CaICl (C2/m)

This crystal was modelled from CaI2 (C2/m) by replacing 50% of the I by Cl in an ordered pattern.

The geometry is from r2SCAN+D3(BJ) (our DFT code, 500 eV cutoff) under symmetry constraints. Values from the hybrid HSE06+D3(BJ) (our DFT code) and rVV10 (our DFT code) follow a separate relaxation.

Computing times, on virtual CPUs of a shared AMD EPYC server
Method | k-points | One run
r2SCAN+D3(BJ) (our DFT code) | 6×4×6 | 84 s on 2 CPUs
r2SCAN+D3(BJ) (VASP) | 6×4×6 | not given
rVV10 (our DFT code) | 6×4×6 | 93 s on 1 CPU
r2SCAN+rVV10 (our DFT code) | 6×4×6 | 67 s on 2 CPUs
DD-RSH-CAM (VASP) | 3×2×3 | not given
HSE06+D3(BJ) (our DFT code) | 4×2×4 | 86 s on 2 CPUs
One run is the wall time to compute the 12-atom cell from scratch, at fixed geometry with those k-points, plus any analysis of its bands, orbitals and charges, which differs between methods. One run of DD-RSH-CAM (VASP) leaves out the run for its permittivity. Semilocal runs correct the energies, forces and stresses of HSE06+D3(BJ) (our DFT code) for a coarse k-mesh, and a single run's time leaves them out.

Spin-orbit coupling is left out of the properties listed below, though the crystal holds I. The formation energy's elemental references include the I2 molecule. HSE06+D3(BJ) (our DFT code): In tests on layered crystals, this functional made a layer's own lattice about 1% too small, and put the layers about 3% too close. The HSE06+D3(BJ) k-mesh is coarse, which can put its gap about 0.05 eV off.

{"space_group": "C2/m (No. 12)", "abc_angstrom": [27.014, 4.301, 7.323], "angles": [90, 104.63, 90], "sites": [["Ca", "2a", 0, 0, 0], ["Ca", "2d", 0, 0.5, 0.5], ["Ca", "4i", 0.7494, 0, 0.2377], ["Cl", "4i", 0.1999, 0, 0.0414], ["I", "4i", 0.321, 0, 0.4835], ["I", "4i", 0.427, 0, 0.0931], ["Cl", "4i", 0.0479, 0, 0.3756]]}

At 0 K, r2SCAN+D3(BJ) finds no imaginary vibration at the zone centre. Its r2SCAN+D3(BJ) energy of mixing from CaI2 and CaCl2 in the R-3m structure is +8 meV/atom.

Band gap (eV): r2SCAN+D3(BJ) gives 4.50, HSE06+D3(BJ) gives 5.14, rVV10 gives 3.80
Formation energy (eV/atom): r2SCAN+D3(BJ) gives −2.442, HSE06+D3(BJ) gives −2.411, rVV10 gives −2.302
Volume per atom (Å³): r2SCAN+D3(BJ) gives 34.30, HSE06+D3(BJ) gives 32.77, rVV10 gives 34.00
Bulk modulus (GPa): HSE06+D3(BJ) gives 18, rVV10 gives 18

In r2SCAN+D3(BJ) the gap is direct in this ordered cell; the valence edge is mainly I p; the conduction edge is mainly Ca d. The hybrid DD-RSH-CAM in the program VASP disagrees on the band gap, giving 6.86 eV.